Relaxed structures: YbCuGe

In YbCuGe, every Yb atom was replaced by Sc, La, Dy or Er. Each began in the structure of YbCuGe, and the atoms and the lattice relaxed within its symmetry.

YbCuGe (P63/mmc), unstable to distortion according to a learned potential, relaxed in PBEsol (VASP):
{"group": "P6_3/mmc", "cell": {"a": 4.265, "c": 6.701}, "sites": [["Cu", "2d", "1/3", "2/3", 0.75], ["Ge", "2c", "1/3", "2/3", 0.25], ["Yb", "2a", 0, 0, 0]]}

YbCuGe (P63/mmc), unstable to distortion according to a learned potential, relaxed in r2SCAN (VASP):
{"group": "P6_3/mmc", "cell": {"a": 4.256, "c": 7.049}, "sites": [["Cu", "2d", "1/3", "2/3", 0.75], ["Ge", "2c", "1/3", "2/3", 0.25], ["Yb", "2a", 0, 0, 0]]}

ScCuGe (P63/mmc), unstable to distortion according to a learned potential, relaxed in r2SCAN (VASP):
{"group": "P6_3/mmc", "cell": {"a": 4.114, "c": 6.764}, "sites": [["Cu", "2d", "1/3", "2/3", 0.75], ["Ge", "2c", "1/3", "2/3", 0.25], ["Sc", "2a", 0, 0, 0]]}

LaCuGe (P63/mmc), relaxed in PBEsol (VASP):
{"group": "P6_3/mmc", "cell": {"a": 4.28, "c": 8.025}, "sites": [["Cu", "2d", "1/3", "2/3", 0.75], ["Ge", "2c", "1/3", "2/3", 0.25], ["La", "2a", 0, 0, 0]]}

ErCuGe (P63/mmc), spin-polarized, unstable to distortion according to a learned potential, relaxed in r2SCAN (VASP):
{"group": "P6_3/mmc", "cell": {"a": 4.17, "c": 7.456}, "sites": [["Cu", "2d", "1/3", "2/3", 0.75], ["Er", "2a", 0, 0, 0], ["Ge", "2c", "1/3", "2/3", 0.25]]}

LaCuGe (P63/mmc), held on the lattice of YbCuGe, relaxed in PBEsol (VASP):
{"group": "P6_3/mmc", "cell": {"a": 4.265, "c": 6.701}, "sites": [["Cu", "2d", "1/3", "2/3", 0.75], ["Ge", "2c", "1/3", "2/3", 0.25], ["La", "2a", 0, 0, 0]]}

LaCuGe (P63/mmc), held on the lattice of YbCuGe, relaxed in r2SCAN (VASP):
{"group": "P6_3/mmc", "cell": {"a": 4.256, "c": 7.049}, "sites": [["Cu", "2d", "1/3", "2/3", 0.75], ["Ge", "2c", "1/3", "2/3", 0.25], ["La", "2a", 0, 0, 0]]}
